Pb2Sn2N3F3 (Pmmm)

This crystal was derived from Pb2Zr2N3Cl3 (Pmm2; itself made from PbTiO3 by substitution) by replacing Cl by F, then replacing Zr by Sn.

PBE: plane-wave DFT, gave the structure
HSE06: hybrid DFT, at the PBE geometry
SevenNet-l3i5: machine-learned potential, relaxed for itself

Computing times, on virtual CPUs of a shared Intel Xeon (Granite Rapids) server
Method | k-points | One run
PBE | 6×3×6 | 47 s on 1 CPU
r2SCAN | 6×3×6 | 26 s on 1 CPU
HSE06 | 4×2×4 | 4.7 min on 1 CPU
SevenNet-l3i5 | n/a | under 1 s on 1 CPU
One run is the wall time to compute the 10-atom cell from scratch, at fixed geometry with those k-points, plus any analysis of its bands, orbitals and charges, which differs between methods.

A machine-learned potential finds that this structure, once disturbed, distorts and gains at least 171 meV per atom. Spin-orbit coupling is left out of the properties listed below, though the crystal holds Pb.

data_Pb2Sn2N3F3
_symmetry_space_group_name_H-M 'Pmmm'
_symmetry_Int_Tables_number 47
_cell_length_a 3.964
_cell_length_b 4.256
_cell_length_c 9.061
_cell_angle_alpha 90
_cell_angle_beta 90
_cell_angle_gamma 90
loop_
_atom_site_label
_atom_site_fract_x
_atom_site_fract_y
_atom_site_fract_z
N1 0.5 0.5 0.2089
N2 0 0.5 0.5
F1 0 0.5 0
F2 0 0 0.2151
Sn1 0 0.5 0.2689
Pb1 0.5 0 0
Pb2 0.5 0 0.5

Sn has 3 F at 2.18 to 2.44 and 3 N at 2.05 to 2.09 Å.

At 0 K, PBE finds it unstable, with imaginary vibration at the zone centre (down to 242i cm⁻¹).

Property | PBE | HSE06 | SevenNet-l3i5
Band gap (eV) | 0.11 | 0.72 | n/a
Formation energy (eV/atom) | −0.508 | n/a | −0.578
Volume per atom (Å³) | 15.29 | n/a | 15.12
Highest TO phonon at Γ (cm⁻¹) | 737 | n/a | 804

The PBE gap is so narrow that the bands may be crossed or inverted.